Relaxed structures: Al3Ni2

Films of Al3Ni2 with (0001) faces were cut to different thicknesses. Each has the bulk's composition, and bare surfaces. The in-plane lattice was held at the bulk's, and all atoms relaxed.

The (0001) surface of Al3Ni2 (P-3m1), 4.9 Å film, relaxed in PBEsol (VASP):
5
Lattice="4.0032 0 0 -2.0016 3.4669 0 0 0 16.4243" pbc="T T F"
Al 2.002 1.156 6.575
Ni 0 2.311 7.435
Al 0 0 8.212
Ni 2.002 1.156 8.989
Al 0 2.311 9.849

The (0001) surface of Al3Ni2 (P-3m1), 9.7 Å film, relaxed in PBEsol (VASP):
10
Lattice="4.0032 0 0 -2.0016 3.4669 0 0 0 21.2856" pbc="T T F"
Al 2.002 1.156 6.577
Ni 0 2.311 7.478
Al 0 0 8.161
Ni 2.002 1.156 8.964
Al 0 2.311 9.899
Al 2.002 1.156 11.386
Ni 0 2.311 12.321
Al 0 0 13.124
Ni 2.002 1.156 13.808
Al 0 2.311 14.708

The (0001) surface of Al3Ni2 (P-3m1), 14.6 Å film, relaxed in PBEsol (VASP):
15
Lattice="4.0032 0 0 -2.0016 3.4669 0 0 0 26.1468" pbc="T T F"
Al 2.002 1.156 6.538
Ni 0 2.311 7.455
Al 0 0 8.15
Ni 2.002 1.156 8.944
Al 0 2.311 9.891
Al 2.002 1.156 11.354
Ni 0 2.311 12.371
Al 0 0 13.073
Ni 2.002 1.156 13.776
Al 0 2.311 14.793
Al 2.002 1.156 16.256
Ni 0 2.311 17.203
Al 0 0 17.997
Ni 2.002 1.156 18.692
Al 0 2.311 19.609
